Relaxed structures: GaS

A uniaxial stress strained a sheet of GaS in its plane, at right angles to a shortest lattice vector. Positive strain is tensile. The atoms and the rest of the lattice relaxed, so that the only stress is the imposed one.

A sheet of GaS, relaxed in PBE+D4 (CP2K):
4
Lattice="0 3.5815 0 -3.1017 -1.7908 0 0 0 17.6563" pbc="T T F"
S -1.034 1.791 6.508
Ga -2.068 0 7.611
Ga -2.068 0 10.045
S -1.034 1.791 11.148

A sheet of GaS, +1.5% uniaxial strain in its plane, at right angles to a shortest lattice vector, relaxed in PBE (GPAW):
4
Lattice="0 3.6298 0 -3.2019 -1.8149 0 0 0 17.6563" pbc="T T F"
S -1.062 1.815 6.503
Ga -2.14 0 7.588
Ga -2.14 0 10.068
S -1.062 1.815 11.153

A sheet of GaS, +1.5% uniaxial strain in its plane, at right angles to a shortest lattice vector, relaxed in PBE+D4 (CP2K):
4
Lattice="0 3.5701 0 -3.148 -1.7851 0 0 0 17.6563" pbc="T T F"
S -1.044 1.785 6.519
Ga -2.104 0 7.612
Ga -2.104 0 10.044
S -1.044 1.785 11.138

A sheet of GaS, +3% uniaxial strain in its plane, at right angles to a shortest lattice vector, relaxed in PBE (GPAW):
4
Lattice="0 3.6191 0 -3.2492 -1.8096 0 0 0 17.6563" pbc="T T F"
S -1.073 1.81 6.514
Ga -2.177 0 7.588
Ga -2.177 0 10.068
S -1.073 1.81 11.143

A sheet of GaS, +3% uniaxial strain in its plane, at right angles to a shortest lattice vector, relaxed in PBE+D4 (CP2K):
4
Lattice="0 3.56 0 -3.1945 -1.78 0 0 0 17.6563" pbc="T T F"
S -1.054 1.78 6.527
Ga -2.14 0 7.61
Ga -2.14 0 10.046
S -1.054 1.78 11.129

A sheet of GaS, +6% uniaxial strain in its plane, at right angles to a shortest lattice vector, relaxed in PBE (GPAW):
4
Lattice="0 3.6014 0 -3.3439 -1.8007 0 0 0 17.6563" pbc="T T F"
S -1.097 1.801 6.536
Ga -2.247 0 7.587
Ga -2.247 0 10.069
S -1.097 1.801 11.12

A sheet of GaS, +6% uniaxial strain in its plane, at right angles to a shortest lattice vector, relaxed in PBEsol (VASP):
4
Lattice="0 3.5238 0 -3.271 -1.7619 0 0 0 17.6563" pbc="T T F"
S -1.073 1.762 6.563
Ga -2.198 0 7.609
Ga -2.198 0 10.047
S -1.073 1.762 11.094

A sheet of GaS, +6% uniaxial strain in its plane, at right angles to a shortest lattice vector, relaxed in r2SCAN (VASP):
4
Lattice="0 3.5479 0 -3.2945 -1.7739 0 0 0 17.6563" pbc="T T F"
S -1.082 1.774 6.576
Ga -2.213 0 7.606
Ga -2.213 0 10.05
S -1.082 1.774 11.08

A sheet of GaS, +6% uniaxial strain in its plane, at right angles to a shortest lattice vector, other dimensions held, relaxed in PBE (GPAW):
4
Lattice="0 3.6426 0 -3.3439 -1.8213 0 0 0 17.6563" pbc="T T F"
S -1.1 1.821 6.546
Ga -2.244 0 7.587
Ga -2.244 0 10.069
S -1.1 1.821 11.11
